Relaxed structures: GaAlPAs

Biaxial strain was applied to GaAlPAs in the (11-20) plane. Positive strain is tensile. Indices refer to the conventional cell of the ordered crystal (R3m). The atoms and the rest of the lattice relaxed, so that the only stress is the imposed one.

GaAlPAs (R3m), relaxed in PBEsol (VASP):
{"group": "R3m", "cell": {"a": 3.934, "c": 19.271}, "sites": [["Al", "3a", 0, 0, 0.5028], ["As", "3a", 0, 0, 0.3752], ["Ga", "3a", 0, 0, 0.9973], ["P", "3a", 0, 0, 0.8747]]}

GaAlPAs (R3m), relaxed in LDA (CP2K):
{"group": "R3m", "cell": {"a": 3.905, "c": 19.137}, "sites": [["Al", "3a", 0, 0, 0.5027], ["As", "3a", 0, 0, 0.3753], ["Ga", "3a", 0, 0, 0.9974], ["P", "3a", 0, 0, 0.8746]]}

GaAlPAs (R3m), -1% biaxial strain in the (11-20) plane, relaxed in PBEsol (VASP):
{"group": "Cm", "cell": {"a": 6.744, "b": 3.958, "c": 6.747, "beta": 109.46}, "sites": [["Al", "2a", 0.4978, 0, 0.491], ["As", "2a", 0.1241, 0.5, 0.8748], ["Ga", "2a", 0.0034, 0, 0.0076], ["P", "2a", 0.1247, 0, 0.3766]]}

GaAlPAs (R3m), -1% biaxial strain in the (11-20) plane, relaxed in LDA (CP2K):
{"group": "Cm", "cell": {"a": 6.696, "b": 3.928, "c": 6.702, "beta": 109.45}, "sites": [["Al", "2a", 0.4979, 0, 0.4914], ["As", "2a", 0.1239, 0.5, 0.8743], ["Ga", "2a", 0.0033, 0, 0.0074], ["P", "2a", 0.1248, 0, 0.3768]]}

GaAlPAs (R3m), -0.5% biaxial strain in the (11-20) plane, relaxed in PBEsol (VASP):
{"group": "Cm", "cell": {"a": 6.778, "b": 3.945, "c": 6.781, "beta": 109.46}, "sites": [["Al", "2a", 0.4975, 0, 0.4914], ["As", "2a", 0.1245, 0.5, 0.8746], ["Ga", "2a", 0.0031, 0, 0.0078], ["P", "2a", 0.125, 0, 0.3762]]}

GaAlPAs (R3m), -0.5% biaxial strain in the (11-20) plane, relaxed in LDA (CP2K):
{"group": "Cm", "cell": {"a": 6.73, "b": 3.916, "c": 6.735, "beta": 109.45}, "sites": [["Al", "2a", 0.4976, 0, 0.4918], ["As", "2a", 0.1243, 0.5, 0.8741], ["Ga", "2a", 0.003, 0, 0.0077], ["P", "2a", 0.1251, 0, 0.3764]]}

GaAlPAs (R3m), +0.5% biaxial strain in the (11-20) plane, relaxed in PBEsol (VASP):
{"group": "Cm", "cell": {"a": 6.846, "b": 3.922, "c": 6.849, "beta": 109.46}, "sites": [["Al", "2a", 0.4969, 0, 0.492], ["As", "2a", 0.1252, 0.5, 0.8742], ["Ga", "2a", 0.0025, 0, 0.0084], ["P", "2a", 0.1254, 0, 0.3754]]}

GaAlPAs (R3m), +0.5% biaxial strain in the (11-20) plane, relaxed in LDA (CP2K):
{"group": "Cm", "cell": {"a": 6.798, "b": 3.893, "c": 6.803, "beta": 109.45}, "sites": [["Al", "2a", 0.003, 0.5, 0.5076], ["As", "2a", 0.3749, 0, 0.1262], ["Ga", "2a", 0.4976, 0.5, 0.9918], ["P", "2a", 0.3745, 0.5, 0.6244]]}

GaAlPAs (R3m), +1% biaxial strain in the (11-20) plane, relaxed in PBEsol (VASP):
{"group": "Cm", "cell": {"a": 6.88, "b": 3.911, "c": 6.883, "beta": 109.46}, "sites": [["Al", "2a", 0.4967, 0, 0.4923], ["As", "2a", 0.1254, 0.5, 0.874], ["Ga", "2a", 0.0021, 0, 0.0086], ["P", "2a", 0.1257, 0, 0.3751]]}

GaAlPAs (R3m), +1% biaxial strain in the (11-20) plane, relaxed in LDA (CP2K):
{"group": "Cm", "cell": {"a": 6.831, "b": 3.883, "c": 6.837, "beta": 109.45}, "sites": [["Al", "2a", 0.0032, 0.5, 0.5074], ["As", "2a", 0.3746, 0, 0.1263], ["Ga", "2a", 0.4978, 0.5, 0.9915], ["P", "2a", 0.3743, 0.5, 0.6247]]}

GaAlPAs (R3m), +1% biaxial strain in the (11-20) plane, other dimensions held, relaxed in PBEsol (VASP):
{"group": "Cm", "cell": {"a": 6.88, "b": 3.933, "c": 6.883, "beta": 109.46}, "sites": [["Al", "2a", 0.4969, 0, 0.4921], ["As", "2a", 0.1252, 0.5, 0.8742], ["Ga", "2a", 0.0023, 0, 0.0084], ["P", "2a", 0.1255, 0, 0.3753]]}

GaAlPAs (R3m), +1% biaxial strain in the (11-20) plane, other dimensions held, relaxed in LDA (CP2K):
{"group": "Cm", "cell": {"a": 6.831, "b": 3.905, "c": 6.837, "beta": 109.45}, "sites": [["Al", "2a", 0.003, 0.5, 0.5076], ["As", "2a", 0.3748, 0, 0.1261], ["Ga", "2a", 0.4976, 0.5, 0.9918], ["P", "2a", 0.3745, 0.5, 0.6245]]}
